Orthorhombic Ti2ZnSn from first principles

The starting structure is that of MnGa (P4/mmm), with Mn replaced by Ti and Ga replaced by equal parts of Zn and Sn in one ordered arrangement.

Structure relaxed by PBEsol in a DFT program. Relaxed separately: the machine-learned potential PET-OMat-S and r2SCAN+rVV10.

Computing times, on virtual CPUs of a shared Intel Xeon (Granite Rapids) server
Method | k-points | One run
PBEsol | 12×9×7 | 54 s on 1 CPU
r2SCAN+rVV10 | 12×9×7 | 91 s on 1 CPU
PET-OMat-S | n/a | under 1 s on 1 CPU
One run is the wall time to compute the 4-atom cell from scratch, at fixed geometry with those k-points, plus any analysis of its bands, orbitals and charges, which differs between methods.

The density of states is a broadened average over interpolated bands, and can be 20% or more from the value at the Fermi level itself. The Fermi velocity is from interpolated bands, which at times puts it 10 to 20% too low. The k-mesh alone can make changes of about 3% in the density of states, so its trend here is hardly resolved.

The crystal is orthorhombic (Pmmm). Its primitive cell in extended XYZ format, in Å:
4
Lattice="2.9244 0 0 0 4.0171 0 0 0 5.6877" pbc="T T T"
Ti 1.462 2.009 1.341
Ti 1.462 2.009 4.347
Zn 0 0 0
Sn 0 0 2.844

Formation energy (eV/atom): PBEsol gives −0.297, PET-OMat-S gives −0.248, r2SCAN+rVV10 gives −0.303
Volume per atom (Å³): PBEsol gives 16.70, PET-OMat-S gives 17.48, r2SCAN+rVV10 gives 16.95
Bulk modulus (GPa): PBEsol gives 118, PET-OMat-S gives 103
Density of states at E_F (states/eV per atom): PBEsol gives 0.76, r2SCAN+rVV10 gives 0.67
Shear modulus (GPa): PBEsol gives 62, PET-OMat-S gives 52
Debye temperature from elasticity (K): PBEsol gives 387, PET-OMat-S gives 357
Highest phonon at Γ (cm⁻¹): PBEsol gives 266, PET-OMat-S gives 243, r2SCAN+rVV10 gives 275
Mean Fermi velocity (10⁵ m/s): PBEsol gives 3.2, r2SCAN+rVV10 gives 3.6

It has no band gap in PBEsol, and the states at the Fermi level are mainly Ti d.

At 0 K, PBEsol finds no imaginary vibration at the zone centre.